Crystal record: CaMn5Ir2 (Amm2)

CaMn5Ir2 was built from MgMn5Ir2 (Amm2; itself made from Mn3Ir by substitution) by replacing Mg by Ca.

How was it computed?
The geometry is from PBE (VASP, 500 eV cutoff) under symmetry constraints. Single-point runs followed with LAK (VASP).

Computing times, on virtual CPUs of a shared server
Method | k-points | One run
PBE (VASP) | 8×8×8 | 2.1 min on 16 CPUs
LAK (VASP) | 8×8×8 | 7.4 min on 16 CPUs
One run is the wall time to compute the 8-atom cell from scratch, at fixed geometry with those k-points, plus any analysis of its bands, orbitals and charges, which differs between methods.

A machine-learned potential finds that this structure, once disturbed, distorts and gains at least 11 meV per atom. The density of states is a broadened average over interpolated bands, and can be 20% or more from the value at the Fermi level itself. The formation energy's elemental references include antiferromagnetic fcc Mn. The spins were started parallel, and another order may lie lower.

Where are the atoms?
{"space_group": "Amm2 (No. 38)", "abc_angstrom": [4.454, 6.027, 9.485], "angles": [90, 90, 90], "sites": [["Ca", "2a", 0, 0, 0.1549], ["Mn", "4d", 0, 0.2457, 0.4015], ["Mn", "4e", 0.5, 0.2772, 0.0891], ["Mn", "2b", 0.5, 0, 0.8395], ["Ir", "2a", 0, 0, 0.6642], ["Ir", "2b", 0.5, 0, 0.3601]]}

What is known of its stability?
In PBE it is unstable against its elements.

What does the calculation predict?
Property | PBE | LAK
Formation energy (eV/atom) | 0.259 | n/a
Spin moment per atom (μB) | 2.37 | 2.62
Volume per atom (Å³) | 15.91 | n/a
Density of states at E_F (states/eV per atom) | 1.04 | 0.56

It has no band gap in PBE, and the states at the Fermi level are mainly Mn d and Ir d. In GPAW, PBE gives a formation energy of 0.313 eV/atom. The machine-learned potential MACE-MPA-0 has no result, as it relaxes the crystal to another structure.